Orthorhombic La4As3Sb from first principles

This crystal was derived from Sc4As3Sb (Cmmm) by replacing Sc by La.

PBEsol: plane-wave DFT (VASP), gave the structure
PET-OMAD-S: machine-learned potential, relaxed for itself
r2SCAN: meta-GGA DFT (VASP), relaxed for itself

Computing times, on virtual CPUs of a shared Intel Xeon server
Method | k-points | One run
PBEsol (VASP) | 6×6×9 | 8.4 min on 1 CPU
r2SCAN (VASP) | 6×6×9 | 3.2 min on 4 CPUs
MN12-L (VASP) | 6×6×9 | 24 min on 8 CPUs
HSE06 (VASP) | 6×6×8 | 48 min on 16 CPUs
PET-OMAD-S | n/a | under 1 s on 1 CPU
One run is the wall time to compute the 8-atom cell from scratch, at fixed geometry with those k-points, plus any analysis of its bands, orbitals and charges, which differs between methods. HSE06 (VASP) takes its exact exchange from every second k-point along each axis.

The thermal expansion is from quasi-harmonic theory to first order, for the perfect crystal. Against 85 measured crystals, PBEsol's mean coefficient was typically 8% off in insulators and 12% in metals, mostly too low, and one time in ten a quarter off or more. The phonons were computed in supercells, with k-meshes of their own and a smearing of 0.3 eV. The learned potential's expansion is only a rough guide: typically 10% off PBEsol's, and at times a third or more. A metal's electrons add a small part, which the learned potential leaves out. The heat capacity is that of harmonic phonons and any free electrons at the static lattice, with the work of expansion. Against 97 measured crystals, PBEsol's heat capacity was typically 1.5% off, and one time in ten 5% or more.

Orthorhombic, Cmmm (No. 65), with a = 8.773 Å, b = 12.396 Å, c = 4.376 Å
La 4g (0.240, 0, 0), 4j (0, 0.2451, 1/2)
As 2d (0, 0, 1/2), 4e (1/4, 1/4, 0)
Sb 2c (0, 1/2, 1/2)

At 0 K, PBEsol finds no imaginary vibration at the zone centre.

Formation energy (eV/atom): PBEsol gives −1.449, r2SCAN gives −1.758
Volume per atom (Å³): PBEsol gives 29.74, PET-OMAD-S gives 30.28, r2SCAN gives 31.09
Mean linear thermal expansion coefficient at 300 K (10⁻⁶/K): PBEsol gives 10.4, PET-OMAD-S gives 11.3
Heat capacity at constant pressure at 300 K (J/(K·mol of atoms)): PBEsol gives 24.7, PET-OMAD-S gives 24.8

It has no band gap in PBEsol. It has none in HSE06 either.